Relaxed structures: Y4PtAl3

In Y4PtAl3, every Pt atom was replaced by Pd, Ag or Au. Each began in the structure of Y4PtAl3, and the atoms and the lattice relaxed within its symmetry.

Y4PtAl3 (Pmm2), relaxed in BEEF-vdW (VASP):
{"group": "Pmm2", "cell": {"a": 3.837, "b": 4.429, "c": 11.335}, "sites": [["Al", "1b", 0, 0.5, 0.5899], ["Al", "1c", 0.5, 0, 0.2289], ["Al", "1d", 0.5, 0.5, 0.091], ["Pt", "1a", 0, 0, 0.7332], ["Y", "1a", 0, 0, 0.0011], ["Y", "1b", 0, 0.5, 0.316], ["Y", "1c", 0.5, 0, 0.5248], ["Y", "1d", 0.5, 0.5, 0.8039]]}

Y4PdAl3 (Pmm2), relaxed in PBEsol (VASP):
{"group": "Pmm2", "cell": {"a": 3.736, "b": 4.429, "c": 11.298}, "sites": [["Al", "1b", 0, 0.5, 0.5911], ["Al", "1c", 0.5, 0, 0.2279], ["Al", "1d", 0.5, 0.5, 0.0912], ["Pd", "1a", 0, 0, 0.7314], ["Y", "1a", 0, 0, 0.0001], ["Y", "1b", 0, 0.5, 0.3177], ["Y", "1c", 0.5, 0, 0.5245], ["Y", "1d", 0.5, 0.5, 0.8049]]}

Y4PdAl3 (Pmm2), relaxed in BEEF-vdW (VASP):
{"group": "Pmm2", "cell": {"a": 3.796, "b": 4.464, "c": 11.41}, "sites": [["Al", "1b", 0, 0.5, 0.5887], ["Al", "1c", 0.5, 0, 0.2288], ["Al", "1d", 0.5, 0.5, 0.0914], ["Pd", "1a", 0, 0, 0.7329], ["Y", "1a", 0, 0, 0.0037], ["Y", "1b", 0, 0.5, 0.3166], ["Y", "1c", 0.5, 0, 0.5213], ["Y", "1d", 0.5, 0.5, 0.8054]]}

Y4AgAl3 (Pmm2), relaxed in PBEsol (VASP):
{"group": "Pmm2", "cell": {"a": 3.679, "b": 4.501, "c": 11.492}, "sites": [["Ag", "1a", 0, 0, 0.7305], ["Al", "1b", 0, 0.5, 0.5904], ["Al", "1c", 0.5, 0, 0.2288], ["Al", "1d", 0.5, 0.5, 0.093], ["Y", "1a", 0, 0, 0.0056], ["Y", "1b", 0, 0.5, 0.3174], ["Y", "1c", 0.5, 0, 0.5121], ["Y", "1d", 0.5, 0.5, 0.8111]]}

Y4AgAl3 (Pmm2), relaxed in BEEF-vdW (VASP):
{"group": "Pmm2", "cell": {"a": 3.748, "b": 4.545, "c": 11.587}, "sites": [["Ag", "1a", 0, 0, 0.7317], ["Al", "1b", 0, 0.5, 0.5876], ["Al", "1c", 0.5, 0, 0.2297], ["Al", "1d", 0.5, 0.5, 0.0929], ["Y", "1a", 0, 0, 0.0086], ["Y", "1b", 0, 0.5, 0.316], ["Y", "1c", 0.5, 0, 0.5101], ["Y", "1d", 0.5, 0.5, 0.8123]]}

Y4AuAl3 (Pmm2), relaxed in PBEsol (VASP):
{"group": "Pmm2", "cell": {"a": 3.737, "b": 4.447, "c": 11.392}, "sites": [["Al", "1b", 0, 0.5, 0.59], ["Al", "1c", 0.5, 0, 0.2284], ["Al", "1d", 0.5, 0.5, 0.0918], ["Au", "1a", 0, 0, 0.7337], ["Y", "1a", 0, 0, 0.0041], ["Y", "1b", 0, 0.5, 0.3163], ["Y", "1c", 0.5, 0, 0.5171], ["Y", "1d", 0.5, 0.5, 0.8073]]}

Y4AuAl3 (Pmm2), relaxed in BEEF-vdW (VASP):
{"group": "Pmm2", "cell": {"a": 3.804, "b": 4.487, "c": 11.493}, "sites": [["Al", "1b", 0, 0.5, 0.5872], ["Al", "1c", 0.5, 0, 0.2293], ["Al", "1d", 0.5, 0.5, 0.0917], ["Au", "1a", 0, 0, 0.7356], ["Y", "1a", 0, 0, 0.0076], ["Y", "1b", 0, 0.5, 0.3148], ["Y", "1c", 0.5, 0, 0.5145], ["Y", "1d", 0.5, 0.5, 0.8081]]}
